Computed properties of Fe6PtGa (P4/mmm)

The starting structure is that of Fe3Pt (P4/mmm), with half of the Pt replaced by Ga in one ordered arrangement.

Method
We optimised the atoms and lattice with plane-wave PBE in GPAW, keeping the symmetry. For comparison we relaxed it with the machine-learned potential PET-OMat-S.

Computing times, on virtual CPUs of a shared server
Method | k-points | One run
PBE (GPAW) | 10×10×5 | 2.9 min on 8 CPUs
PET-OMat-S | n/a | under 1 s on 1 CPU
One run is the wall time to compute the 8-atom cell from scratch, at fixed geometry with those k-points, plus any analysis of its bands, orbitals and charges, which differs between methods.

The density of states is a broadened average over interpolated bands, and can be 20% or more from the value at the Fermi level itself. Bulk Fe6PtGa was computed with parallel spins. At its relaxed geometry under PBE, the lower of two antiparallel starts ends within 15 meV per magnetic atom, so the true order is left open.

Properties
Property | Method and value
Formation energy (eV/atom) | PBE gives −0.081, PET-OMat-S gives −0.096
Spin moment per atom (μB) | PBE gives 1.84
Volume per atom (Å³) | PBE gives 12.62, PET-OMat-S gives 12.54
Bulk modulus (GPa) | PET-OMat-S gives 136
Density of states at E_F (states/eV per atom) | PBE gives 0.87

It has no band gap in PBE, and the states at the Fermi level are mainly Fe d. Local-orbital PBE in the program CP2K has no result, as it didn't converge within the allowed steps.

Stability
At 0 K, PET-OMat-S finds no imaginary vibration in a supercell of 32 atoms.

Structure
The crystal is tetragonal (P4/mmm). Its primitive cell in JSON:
{"lattice_angstrom": [[3.7238, 0.0, 0.0], [0.0, 3.7238, 0.0], [0.0, 0.0, 7.2795]], "species": ["Fe", "Fe", "Fe", "Fe", "Fe", "Fe", "Ga", "Pt"], "fractional": [[0.0, 0.5, 0.7569], [0.5, 0.0, 0.7569], [0.0, 0.0, 0.0], [0.0, 0.5, 0.2431], [0.5, 0.0, 0.2431], [0.0, 0.0, 0.5], [0.5, 0.5, 0.0], [0.5, 0.5, 0.5]]}